Relaxed structures: Sc3NiZn2

Films of Sc3NiZn2 were cut with (010) or (100) faces. Each has the bulk's composition, and bare surfaces. Indices refer to the conventional cell of the ordered crystal (Cmmm). The in-plane lattice was held at the bulk's, and all atoms relaxed.

Sc3NiZn2 (Cmmm), relaxed in PBEsol:
{"group": "Cmmm", "cell": {"a": 4.608, "b": 13.691, "c": 3.234}, "sites": [["Ni", "2c", 0, 0.5, 0.5], ["Sc", "2a", 0, 0, 0], ["Sc", "4i", 0, 0.3447, 0], ["Zn", "4j", 0, 0.1748, 0.5]]}

The (010) surface of Sc3NiZn2 (Cmmm), 13.7 Å film, relaxed in r2SCAN:
12
Lattice="3.2649 0 0 0 4.6507 0 0 0 24.6703" pbc="T T F"
Sc 0 0 6.624
Zn 1.632 2.325 6.638
Ni 1.632 0 8.604
Sc 0 2.325 8.896
Sc 0 0 10.975
Zn 1.632 2.325 11.4
Zn 1.632 0 13.27
Sc 0 2.325 13.695
Sc 0 0 15.774
Ni 1.632 2.325 16.066
Zn 1.632 0 18.032
Sc 0 2.325 18.046

The (010) surface of Sc3NiZn2 (Cmmm), 13.7 Å film, relaxed in PBEsol:
12
Lattice="3.2338 0 0 0 4.6081 0 0 0 24.6703" pbc="T T F"
Sc 0 0 6.684
Zn 1.617 2.304 6.675
Ni 1.617 0 8.665
Sc 0 2.304 8.928
Sc 0 0 10.981
Zn 1.617 2.304 11.413
Zn 1.617 0 13.258
Sc 0 2.304 13.689
Sc 0 0 15.742
Ni 1.617 2.304 16.005
Zn 1.617 0 17.995
Sc 0 2.304 17.987

The (100) surface of Sc3NiZn2 (Cmmm), 11.6 Å film, relaxed in r2SCAN:
30
Lattice="3.2649 0 0 0 13.793 0 0 0 22.2455" pbc="T T F"
Sc 0 1.915 6.352
Sc 0 11.878 6.352
Zn 1.632 4.409 6.508
Zn 1.632 9.384 6.508
Sc 0 6.897 6.552
Ni 1.632 0 7.008
Zn 1.632 2.344 8.648
Ni 1.632 6.897 8.626
Zn 1.632 11.449 8.648
Sc 0 4.715 8.791
Sc 0 9.078 8.791
Sc 0 0 8.985
Ni 1.632 0 11.123
Sc 0 2.251 11.123
Zn 1.632 4.548 11.123
Sc 0 6.897 11.123
Zn 1.632 9.245 11.123
Sc 0 11.542 11.123
Sc 0 0 13.261
Sc 0 4.715 13.454
Sc 0 9.078 13.454
Zn 1.632 2.344 13.597
Ni 1.632 6.897 13.619
Zn 1.632 11.449 13.597
Ni 1.632 0 15.238
Zn 1.632 4.409 15.738
Sc 0 6.897 15.693
Zn 1.632 9.384 15.738
Sc 0 1.915 15.894
Sc 0 11.878 15.894

The (100) surface of Sc3NiZn2 (Cmmm), 11.6 Å film, relaxed in PBEsol:
30
Lattice="3.2338 0 0 0 13.6913 0 0 0 22.2455" pbc="T T F"
Sc 0 1.903 6.383
Sc 0 11.789 6.383
Zn 1.617 4.37 6.55
Zn 1.617 9.321 6.55
Sc 0 6.846 6.595
Ni 1.617 0 7.042
Zn 1.617 2.332 8.665
Ni 1.617 6.846 8.653
Zn 1.617 11.359 8.665
Sc 0 4.683 8.815
Sc 0 9.008 8.815
Sc 0 0 9.003
Ni 1.617 0 11.123
Sc 0 2.229 11.123
Zn 1.617 4.503 11.123
Sc 0 6.846 11.123
Zn 1.617 9.188 11.123
Sc 0 11.463 11.123
Sc 0 0 13.243
Sc 0 4.683 13.43
Sc 0 9.008 13.43
Zn 1.617 2.332 13.58
Ni 1.617 6.846 13.593
Zn 1.617 11.359 13.58
Ni 1.617 0 15.204
Zn 1.617 4.37 15.696
Sc 0 6.846 15.651
Zn 1.617 9.321 15.696
Sc 0 1.903 15.863
Sc 0 11.789 15.863
